Computed properties of PtSe2Br6 (P-1)

The starting structure is a calculated one, made by putting other elements into a structure from the Materials Project or the Crystallography Open Database and relaxing it with the learned potential PET-OMat. Relaxed with rVV10 (VASP) in place of rVV10 (our DFT code), this cell has proportions that differ by 9%, so its geometry is uncertain.

Method
rVV10: plane-wave DFT (our DFT code), gave the structure
HSE06+D3(BJ): hybrid DFT (our DFT code), relaxed for itself

Computing times, on virtual CPUs of a shared AMD EPYC server
Method | k-points | One run
rVV10 (our DFT code) | 6×4×3 | 57 s on 1 CPU
r2SCANh (our DFT code) | 3×2×2 | 60 s on 1 CPU
HSE06+D3(BJ) (our DFT code) | 4×3×2 | 75 s on 1 CPU
One run is the wall time to compute the 9-atom cell from scratch, at fixed geometry with those k-points, plus any analysis of its bands, orbitals and charges, which differs between methods. Semilocal runs correct the energies, forces and stresses of HSE06+D3(BJ) (our DFT code) for a coarse k-mesh, and a single run's time leaves them out.

Spin-orbit coupling is left out of the properties listed below, though the crystal holds Pt. The formation energy's elemental references include the Br2 molecule. HSE06+D3(BJ) (our DFT code): In tests on layered crystals, this functional made a layer's own lattice about 1% too small, and put the layers about 3% too close. The HSE06+D3(BJ) k-mesh is coarse, which can put its gap about 0.05 eV off.

Properties
Band gap (eV): rVV10 gives 1.08, HSE06+D3(BJ) gives 2.49
Formation energy (eV/atom): rVV10 gives −0.430, HSE06+D3(BJ) gives −0.405
Volume per atom (Å³): rVV10 gives 30.86, HSE06+D3(BJ) gives 29.96

In rVV10 the gap is nearly direct; the valence edge is mainly Pt d and Br p; the conduction edge is mainly Br p and Se p. r2SCAN+D3(BJ) in the program VASP has no result, as it relaxes the parent to another structure. r2SCAN+D3(BJ) in our DFT code has no result, as it relaxes the parent to another structure.

Stability
At 0 K, rVV10 finds almost no stiffness against one strain, though rVV10 in the program VASP finds no imaginary vibration at the zone centre.

Structure
data_PtSe2Br6
_symmetry_space_group_name_H-M 'P-1'
_symmetry_Int_Tables_number 2
_cell_length_a 4.687
_cell_length_b 7.026
_cell_length_c 8.902
_cell_angle_alpha 104.87
_cell_angle_beta 97.69
_cell_angle_gamma 96.08
loop_
_atom_site_label
_atom_site_fract_x
_atom_site_fract_y
_atom_site_fract_z
Se1 0.3326 0.244 0.2139
Br1 0.0724 0.5263 0.217
Br2 0.2605 0.1911 0.4617
Br3 0.3192 0.1427 0.8412
Pt1 0 0 0